Computed properties of HfV3Si2C6 (P3m1)

HfV3Si2C6 was derived from HfTi3Si2C6 (P3m1; itself made from SiC by substitution) by replacing Ti by V.

The DFT code relaxed the cell in r2SCAN, with the DFT code's soft PAW datasets, plane waves to 500 eV, Gaussian smearing of 0.1 eV. A copy was also relaxed with the hybrid HSE06 and PBEsol.

Computing times, on virtual CPUs of a shared AMD EPYC server
Method | k-points | One run
r2SCAN | 11×11×2 | 50 s on 1 CPU
PBEsol | 11×11×2 | 28 s on 1 CPU
r2SCAN (second run) | 11×11×2 | 41 s on 1 CPU
HSE06 | 10×10×2 | 80 s on 4 CPUs
PBEsol+DMFT (w2dynamics) | 14×14×2 | not given
One run is the wall time to compute the 12-atom cell from scratch, at fixed geometry with those k-points, plus any analysis of its bands, orbitals and charges, which differs between methods. DMFT's k-points and times are for primitive cells, which can have fewer atoms, and one run covers its bands and all the iterations of its loop.

The formation energy's elemental references include diamond-cubic C. HSE06 tends to make a metal's bands too wide and its moments too large, so a GGA is often nearer to measurement. The density of states is a broadened average over interpolated bands, and can be 20% or more from the value at the Fermi level itself.

The crystal is trigonal (P3m1). Its primitive cell in POSCAR format:
HfV3Si2C6
1.0
-1.5959 2.7641 0
-1.5959 -2.7641 0
0 0 15.9816
C Si V Hf
6 2 3 1
Direct
0.3333 0.6667 0.8861
0.3333 0.6667 0.3627
0.6667 0.3333 0.7281
0 0 0.2074
0 0 0.5254
0.6667 0.3333 0.0392
0 0 0.3288
0.3333 0.6667 0.0048
0.6667 0.3333 0.8433
0.6667 0.3333 0.1655
0.3333 0.6667 0.4903
0 0 0.6644

At 0 K, r2SCAN finds no imaginary vibration at the zone centre, though the machine-learned potential MACE-MPA-0 finds it unstable against strain.

Formation energy (eV/atom): r2SCAN gives −0.055, HSE06 gives 0.022, PBEsol gives 0.087
Volume per atom (Å³): r2SCAN gives 11.75, HSE06 gives 11.61, PBEsol gives 11.59
Bulk modulus (GPa): HSE06 gives 207, PBEsol gives 200
Density of states within 0.4 eV of E_F (states/eV per atom): r2SCAN gives 0.47, HSE06 gives 0.30, PBEsol gives 0.52
Shear modulus (GPa): HSE06 gives 81, PBEsol gives 56
Debye temperature from elasticity (K): HSE06 gives 566, PBEsol gives 474

It has no band gap in r2SCAN, and the states at the Fermi level are mainly V d. It has none in HSE06 either. Dynamical mean-field theory (PBEsol+DMFT in w2dynamics; U = 4.9 eV and J = 0.64 eV on V d) describes the paramagnet at 600 K. Such results depend on U and J. The paramagnet is a Fermi liquid. It has a mass enhancement of 1.2 and no large unscreened d moment.